Computed properties of Ag6SiGeTe8 (Pm)

This crystal was built from Ag3SiTe4 (Pmn21) by replacing 50% of the Si by Ge in an ordered pattern.

Method
Structure relaxed by r2SCAN in the program VASP. Also run on that structure: the hybrid HSE06 (VASP). Relaxed separately: PBEsol (VASP) and the machine-learned potential PET-OMAD-S.

Computing times, on virtual CPUs of a shared AMD EPYC server
Method | k-points | One run
r2SCAN (VASP) | 4×4×4 | 3.6 min on 16 CPUs
PBEsol (VASP) | 4×4×4 | 2.9 min on 8 CPUs
HSE06 (VASP) | 4×4×4 | 44 min on 16 CPUs
PET-OMAD-S | n/a | under 1 s on 1 CPU
One run is the wall time to compute the 16-atom cell from scratch, at fixed geometry with those k-points, plus any analysis of its bands, orbitals and charges, which differs between methods. HSE06 (VASP) takes its exact exchange from every second k-point along each axis.

HSE06 tends to make a metal's bands too wide and its moments too large, so a GGA is often nearer to measurement. The density of states is a broadened average over interpolated bands, and can be 20% or more from the value at the Fermi level itself.

Properties
Formation energy (eV/atom): r2SCAN gives −0.088, PBEsol gives −0.016, PET-OMAD-S gives 0.007
Volume per atom (Å³): r2SCAN gives 30.67, PBEsol gives 29.62, PET-OMAD-S gives 29.85
Bulk modulus (GPa): PET-OMAD-S gives 46
Density of states within 0.4 eV of E_F (states/eV per atom): r2SCAN gives 0.51, HSE06 gives 0.40, PBEsol gives 0.47

It has no band gap in r2SCAN, and the states at the Fermi level are mainly Te p and Ag d. It has none in HSE06 either.

Stability
At 0 K, PET-OMAD-S finds no imaginary vibration at the zone centre.

Structure
The crystal is monoclinic (Pm). Its primitive cell in extended XYZ format, in Å:
16
Lattice="8.6338 0 0 0 7.6881 0.0138 0 0.0132 7.3936" pbc="T T T"
Ge 0 1.328 3.724
Si 4.317 6.37 7.4
Ag 0 6.52 0.023
Ag 4.317 1.16 3.686
Ag 2.138 5.192 3.804
Ag 2.233 2.508 0.094
Ag 6.496 5.192 3.804
Ag 6.401 2.508 0.094
Te 0 6.581 2.786
Te 4.317 1.042 6.451
Te 0 1.383 6.346
Te 4.317 6.342 2.555
Te 2.106 2.594 2.839
Te 2.263 5.149 6.556
Te 6.528 2.594 2.839
Te 6.371 5.149 6.556